Relaxed structures: Ge9Si7

In Ge9Si7, one Si atom in 21 (site 6 of 7) was replaced by P, As or Sb. All runs used one cell of 48 atoms, in which the atoms and the lattice relaxed.

Ge9Si7 (P3m1), relaxed in PBE (GPAW):
{"group": "P3m1", "cell": {"a": 3.972, "c": 26.081}, "sites": [["Ge", "1a", 0, 0, 0.2934], ["Ge", "1a", 0, 0, 0.7045], ["Ge", "1a", 0, 0, 0.7996], ["Ge", "1b", "1/3", "2/3", 0.3269], ["Ge", "1b", "1/3", "2/3", 0.4228], ["Ge", "1b", "1/3", "2/3", 0.8331], ["Ge", "1c", "2/3", "1/3", 0.1696], ["Ge", "1c", "2/3", "1/3", 0.5752], ["Ge", "1c", "2/3", "1/3", 0.6712], ["Si", "1a", 0, 0, 0.0467], ["Si", "1a", 0, 0, 0.2007], ["Si", "1a", 0, 0, 0.4538], ["Si", "1a", 0, 0, 0.5442], ["Si", "1a", 0, 0, 0.9558], ["Si", "1b", "1/3", "2/3", 0.927], ["Si", "1c", "2/3", "1/3", 0.0755]]}

P substituting for Si (site 6 of 7) in Ge9Si7 (P3m1), 1 in 21, relaxed in PBE (GPAW):
{"group": "P31m", "cell": {"a": 6.885, "c": 26.052}, "sites": [["Ge", "1a", 0, 0, 0.2928], ["Ge", "1a", 0, 0, 0.7052], ["Ge", "1a", 0, 0, 0.8002], ["Ge", "2b", "1/3", "2/3", 0.294], ["Ge", "2b", "1/3", "2/3", 0.704], ["Ge", "2b", "1/3", "2/3", 0.7994], ["Ge", "3c", 0, 0.3313, 0.3267], ["Ge", "3c", 0, 0.3339, 0.8332], ["Ge", "3c", 0, 0.3348, 0.4228], ["Ge", "3c", 0, 0.6661, 0.1696], ["Ge", "3c", 0, 0.6673, 0.5746], ["Ge", "3c", 0, 0.6685, 0.6711], ["P", "1a", 0, 0, 0.4539], ["Si", "1a", 0, 0, 0.0468], ["Si", "1a", 0, 0, 0.2001], ["Si", "1a", 0, 0, 0.5429], ["Si", "1a", 0, 0, 0.9558], ["Si", "2b", "1/3", "2/3", 0.0467], ["Si", "2b", "1/3", "2/3", 0.2009], ["Si", "2b", "1/3", "2/3", 0.455], ["Si", "2b", "1/3", "2/3", 0.5447], ["Si", "2b", "1/3", "2/3", 0.9558], ["Si", "3c", 0, 0.3335, 0.9272], ["Si", "3c", 0, 0.6665, 0.0753]]}

As substituting for Si (site 6 of 7) in Ge9Si7 (P3m1), 1 in 21, relaxed in PBE (GPAW):
{"group": "P31m", "cell": {"a": 6.896, "c": 26.127}, "sites": [["As", "1a", 0, 0, 0.4533], ["Ge", "1a", 0, 0, 0.2932], ["Ge", "1a", 0, 0, 0.7053], ["Ge", "1a", 0, 0, 0.8002], ["Ge", "2b", "1/3", "2/3", 0.2926], ["Ge", "2b", "1/3", "2/3", 0.705], ["Ge", "2b", "1/3", "2/3", 0.8001], ["Ge", "3c", 0, 0.3335, 0.8335], ["Ge", "3c", 0, 0.3342, 0.3257], ["Ge", "3c", 0, 0.3466, 0.4213], ["Ge", "3c", 0, 0.6656, 0.5757], ["Ge", "3c", 0, 0.6669, 0.1692], ["Ge", "3c", 0, 0.6671, 0.672], ["Si", "1a", 0, 0, 0.0465], ["Si", "1a", 0, 0, 0.2003], ["Si", "1a", 0, 0, 0.5462], ["Si", "1a", 0, 0, 0.9558], ["Si", "2b", "1/3", "2/3", 0.0466], ["Si", "2b", "1/3", "2/3", 0.2], ["Si", "2b", "1/3", "2/3", 0.455], ["Si", "2b", "1/3", "2/3", 0.5448], ["Si", "2b", "1/3", "2/3", 0.9559], ["Si", "3c", 0, 0.3334, 0.9273], ["Si", "3c", 0, 0.6668, 0.0751]]}

Sb substituting for Si (site 6 of 7) in Ge9Si7 (P3m1), 1 in 21, relaxed in PBE (GPAW):
{"group": "P31m", "cell": {"a": 6.923, "c": 26.174}, "sites": [["Ge", "1a", 0, 0, 0.2932], ["Ge", "1a", 0, 0, 0.7055], ["Ge", "1a", 0, 0, 0.8006], ["Ge", "2b", "1/3", "2/3", 0.2903], ["Ge", "2b", "1/3", "2/3", 0.7066], ["Ge", "2b", "1/3", "2/3", 0.8013], ["Ge", "3c", 0, 0.333, 0.8341], ["Ge", "3c", 0, 0.3373, 0.3236], ["Ge", "3c", 0, 0.3631, 0.4191], ["Ge", "3c", 0, 0.6625, 0.5774], ["Ge", "3c", 0, 0.6651, 0.6735], ["Ge", "3c", 0, 0.6678, 0.1684], ["Sb", "1a", 0, 0, 0.453], ["Si", "1a", 0, 0, 0.0463], ["Si", "1a", 0, 0, 0.1999], ["Si", "1a", 0, 0, 0.5517], ["Si", "1a", 0, 0, 0.9558], ["Si", "2b", "1/3", "2/3", 0.0466], ["Si", "2b", "1/3", "2/3", 0.198], ["Si", "2b", "1/3", "2/3", 0.4552], ["Si", "2b", "1/3", "2/3", 0.5455], ["Si", "2b", "1/3", "2/3", 0.956], ["Si", "3c", 0, 0.3333, 0.9278], ["Si", "3c", 0, 0.6673, 0.0745]]}
